Relaxed structures: Ag2GeTe2S

Hydrostatic pressure was applied to Ag2GeTe2S. The atoms and the lattice relaxed at each pressure.

Ag2GeTe2S (Cmc21), relaxed in GAM (VASP):
{"group": "Cmc2_1", "cell": {"a": 13.861, "b": 7.676, "c": 7.022}, "sites": [["Ag", "8b", 0.1423, 0.1625, 0.4894], ["Ge", "4a", 0, 0.3611, 0.9837], ["S", "4a", 0, 0.3689, 0.3391], ["Te", "8b", 0.1572, 0.2004, 0.8927]]}

Ag2GeTe2S (Cmc21), relaxed in rev-vdW-DF2 (CP2K):
{"group": "Cmc2_1", "cell": {"a": 13.322, "b": 7.466, "c": 6.97}, "sites": [["Ag", "8b", 0.1375, 0.1719, 0.4907], ["Ge", "4a", 0, 0.3528, 0.9869], ["S", "4a", 0, 0.3623, 0.3424], ["Te", "8b", 0.1647, 0.1897, 0.8882]]}

Ag2GeTe2S (Cmc21), at 1 GPa, relaxed in r2SCAN (our DFT code):
{"group": "Cmc2_1", "cell": {"a": 13.101, "b": 7.358, "c": 6.817}, "sites": [["Ag", "8b", 0.139, 0.1683, 0.4896], ["Ge", "4a", 0, 0.3548, 0.988], ["S", "4a", 0, 0.3623, 0.3418], ["Te", "8b", 0.163, 0.1929, 0.8891]]}

Ag2GeTe2S (Cmc21), at 1 GPa, relaxed in PBEsol (our DFT code):
{"group": "Cmc2_1", "cell": {"a": 12.886, "b": 7.254, "c": 6.796}, "sites": [["Ag", "8b", 0.1413, 0.1768, 0.4901], ["Ge", "4a", 0, 0.3518, 0.9902], ["S", "4a", 0, 0.3596, 0.3448], ["Te", "8b", 0.1647, 0.1837, 0.8859]]}

Ag2GeTe2S (Cmc21), at 1 GPa, relaxed in GAM (VASP):
{"group": "Cmc2_1", "cell": {"a": 13.671, "b": 7.607, "c": 6.962}, "sites": [["Ag", "8b", 0.1423, 0.163, 0.4887], ["Ge", "4a", 0, 0.3606, 0.9851], ["S", "4a", 0, 0.3677, 0.3396], ["Te", "8b", 0.1585, 0.1997, 0.8925]]}

Ag2GeTe2S (Cmc21), at 2 GPa, relaxed in r2SCAN (our DFT code):
{"group": "Cmc2_1", "cell": {"a": 12.994, "b": 7.32, "c": 6.777}, "sites": [["Ag", "8b", 0.1372, 0.1664, 0.4902], ["Ge", "4a", 0, 0.3543, 0.9875], ["S", "4a", 0, 0.3625, 0.3409], ["Te", "8b", 0.1643, 0.1936, 0.8891]]}

Ag2GeTe2S (Cmc21), at 2 GPa, relaxed in PBEsol (our DFT code):
{"group": "Cmc2_1", "cell": {"a": 12.798, "b": 7.216, "c": 6.756}, "sites": [["Ag", "8b", 0.1394, 0.1758, 0.491], ["Ge", "4a", 0, 0.3507, 0.9891], ["S", "4a", 0, 0.3606, 0.3431], ["Te", "8b", 0.1658, 0.1839, 0.8865]]}

Ag2GeTe2S (Cmc21), at 2 GPa, relaxed in GAM (VASP):
{"group": "Cmc2_1", "cell": {"a": 13.533, "b": 7.547, "c": 6.9}, "sites": [["Ag", "8b", 0.1412, 0.1626, 0.4883], ["Ge", "4a", 0, 0.3599, 0.9857], ["S", "4a", 0, 0.3668, 0.3397], ["Te", "8b", 0.1596, 0.1998, 0.8926]]}

Ag2GeTe2S (Cmc21), at 3 GPa, relaxed in r2SCAN (our DFT code):
{"group": "Cmc2_1", "cell": {"a": 12.879, "b": 7.291, "c": 6.742}, "sites": [["Ag", "8b", 0.1349, 0.1637, 0.4912], ["Ge", "4a", 0, 0.3539, 0.9867], ["S", "4a", 0, 0.363, 0.3397], ["Te", "8b", 0.1657, 0.1944, 0.8892]]}

Ag2GeTe2S (Cmc21), at 3 GPa, relaxed in PBEsol (our DFT code):
{"group": "Cmc2_1", "cell": {"a": 12.686, "b": 7.191, "c": 6.722}, "sites": [["Ag", "8b", 0.1366, 0.1739, 0.4925], ["Ge", "4a", 0, 0.3491, 0.9872], ["S", "4a", 0, 0.3627, 0.3407], ["Te", "8b", 0.1675, 0.1838, 0.8871]]}

Ag2GeTe2S (Cmc21), at 3 GPa, relaxed in GAM (VASP):
{"group": "Cmc2_1", "cell": {"a": 13.42, "b": 7.49, "c": 6.843}, "sites": [["Ag", "8b", 0.1399, 0.1601, 0.4881], ["Ge", "4a", 0, 0.36, 0.9864], ["S", "4a", 0, 0.3653, 0.34], ["Te", "8b", 0.1608, 0.2016, 0.8923]]}

Ag2GeTe2S (Cmc21), at 3 GPa, relaxed in rev-vdW-DF2 (CP2K):
{"group": "Cmc2_1", "cell": {"a": 12.774, "b": 7.394, "c": 6.847}, "sites": [["Ag", "8b", 0.1256, 0.1622, 0.5027], ["Ge", "4a", 0, 0.3479, 0.0194], ["S", "4a", 0, 0.3698, 0.6668], ["Te", "8b", 0.1713, 0.1891, 0.1107]]}
